Cubic Zr4Ni7Ge6 from first principles

This crystal was derived from Hf4Co7Ge6 (Im-3m) by replacing Co by Ni, then replacing Hf by Zr.

PBE: plane-wave DFT (Quantum ESPRESSO), gave the structure
SevenNet-l3i5: machine-learned potential, relaxed for itself

Computing times, on virtual CPUs of a shared server
Method | k-points | One run
PBE (Quantum ESPRESSO) | 5×5×5 | 2.1 min on 8 CPUs
r2SCAN (VASP) | 5×5×5 | not given
SevenNet-l3i5 | n/a | under 1 s on 1 CPU
One run is the wall time to compute the 17-atom cell from scratch, at fixed geometry with those k-points, plus any analysis of its bands, orbitals and charges, which differs between methods.

The density of states is a broadened average over interpolated bands, and can be 20% or more from the value at the Fermi level itself. The properties listed below are for a state with no moment on Ni. The k-mesh alone can make changes of about 3% in the density of states, so its trend here is hardly resolved.

The crystal is cubic (Im-3m). Its primitive cell in fractional coordinates:
a, b, c = 6.885, 6.885, 6.885 Å; α, β, γ = 109.47°, 109.47°, 109.47°
Ni 0.75 0.25 0.5
Ni 0.75 0.5 0.25
Ni 0.5 0.25 0.75
Ni 0.25 0.5 0.75
Ni 0.25 0.75 0.5
Ni 0.5 0.75 0.25
Ni 0 0 0
Ge 0.6838 0.6838 0
Ge 0.3162 0 0.3162
Ge 0 0.3162 0.3162
Ge 0.3162 0.3162 0
Ge 0.6838 0 0.6838
Ge 0 0.6838 0.6838
Zr 0 0 0.5
Zr 0 0.5 0
Zr 0.5 0 0
Zr 0.5 0.5 0.5

Formation energy (eV/atom): PBE gives −0.619, SevenNet-l3i5 gives −0.695
Volume per atom (Å³): PBE gives 14.78, SevenNet-l3i5 gives 14.37
Bulk modulus (GPa): SevenNet-l3i5 gives 155
Density of states within 0.4 eV of E_F (states/eV per atom): PBE gives 0.78

It has no band gap in PBE, and the states at the Fermi level are mainly Ni d and Zr d.

At 0 K, SevenNet-l3i5 finds no imaginary vibration at the zone centre.